Cd4Bi (P-3m1)

Cd4Bi was modelled from In4Bi (P-3m1) by replacing In by Cd.

We optimised the atoms and lattice with plane-wave r2SCAN in our DFT code, keeping the symmetry. For comparison we relaxed it with PBEsol (our DFT code), the machine-learned potential PET-OMat-S and BEEF-vdW (VASP).

Computing times, on virtual CPUs of a shared Intel Xeon server
Method | k-points | One run
r2SCAN (our DFT code) | 13×13×3 | 1.9 min on 1 CPU
PBEsol (our DFT code) | 13×13×3 | 64 s on 1 CPU
BEEF-vdW (VASP) | 13×13×3 | not given
r2SCAN+SOC (our DFT code) | 13×13×3 | 3.7 min on 1 CPU
HSE06 (our DFT code) | 11×11×3 | 89 s on 6 CPUs
PET-OMat-S | n/a | under 1 s on 1 CPU
One run is the wall time to compute the 5-atom cell from scratch, at fixed geometry with those k-points, plus any analysis of its bands, orbitals and charges, which differs between methods.

BEEF-vdW is a GGA with nonlocal correlation for dispersion forces, fitted with surface chemistry in mind. The density of states is a broadened average over interpolated bands, and can be 20% or more from the value at the Fermi level itself.

data_Cd4Bi
_symmetry_space_group_name_H-M 'P-3m1'
_symmetry_Int_Tables_number 164
_cell_length_a 3.401
_cell_length_b 3.401
_cell_length_c 12.283
_cell_angle_alpha 90
_cell_angle_beta 90
_cell_angle_gamma 120
loop_
_atom_site_label
_atom_site_fract_x
_atom_site_fract_y
_atom_site_fract_z
Cd1 0.3333 0.6667 0.2199
Cd2 0.6667 0.3333 0.4072
Bi1 0 0 0

Property | Method and value
Formation energy (eV/atom) | r2SCAN gives 0.102, PBEsol gives 0.077, PET-OMat-S gives 0.056, BEEF-vdW gives 0.049
Volume per atom (Å³) | r2SCAN gives 24.60, PBEsol gives 23.65, PET-OMat-S gives 25.57, BEEF-vdW gives 26.69
Density of states at E_F (states/eV per atom) | r2SCAN gives 0.37, PBEsol gives 0.39, BEEF-vdW gives 0.42
Highest phonon at Γ (cm⁻¹) | r2SCAN gives 133, PBEsol gives 139, PET-OMat-S gives 127

It has no band gap in r2SCAN, and the states at the Fermi level are mainly Cd p and Cd s. It has none in HSE06 either.

At 0 K, r2SCAN finds no imaginary vibration at the zone centre, though PET-OMat-S finds almost no stiffness against one strain. In r2SCAN it is unstable against its elements.